Relaxed structures: Sc2PtLi

Films of Sc2PtLi with (110) faces were cut to different thicknesses. Each has the bulk's composition, and bare surfaces. The in-plane lattice was held at the bulk's, and all atoms relaxed.

The (110) surface of Sc2PtLi (Fm-3m), 4.7 Å film, relaxed in PBE (Quantum ESPRESSO):
8
Lattice="4.6702 0 0 0 6.6046 0 0 0 15.3368" pbc="T T F"
Li 2.335 0 6.325
Sc 0 1.795 6.489
Sc 0 4.809 6.489
Pt 2.335 3.302 6.933
Pt 0 0 8.403
Sc 2.335 1.507 8.848
Sc 2.335 5.098 8.848
Li 0 3.302 9.011

The (110) surface of Sc2PtLi (Fm-3m), 7.0 Å film, relaxed in PBE (Quantum ESPRESSO):
12
Lattice="4.6702 0 0 0 6.6046 0 0 0 17.6737" pbc="T T F"
Li 2.335 0 5.634
Sc 0 1.719 6.569
Sc 0 4.886 6.569
Pt 2.335 3.302 6.786
Pt 0 0 8.837
Sc 2.335 1.586 8.837
Li 0 3.302 8.837
Sc 2.335 5.018 8.837
Pt 2.335 3.302 10.887
Sc 0 1.719 11.105
Sc 0 4.886 11.105
Li 2.335 0 12.04

The (110) surface of Sc2PtLi (Fm-3m), 9.3 Å film, relaxed in PBE (Quantum ESPRESSO):
16
Lattice="4.6702 0 0 0 6.6046 0 0 0 20.0105" pbc="T T F"
Li 2.335 0 6.256
Sc 0 1.749 6.528
Sc 0 4.855 6.528
Pt 2.335 3.302 6.803
Pt 0 0 8.779
Sc 2.335 1.622 8.835
Sc 2.335 4.982 8.835
Li 0 3.302 8.855
Li 2.335 0 11.156
Sc 0 1.68 11.176
Pt 2.335 3.302 11.231
Sc 0 4.925 11.176
Pt 0 0 13.208
Sc 2.335 1.553 13.483
Sc 2.335 5.052 13.483
Li 0 3.302 13.755
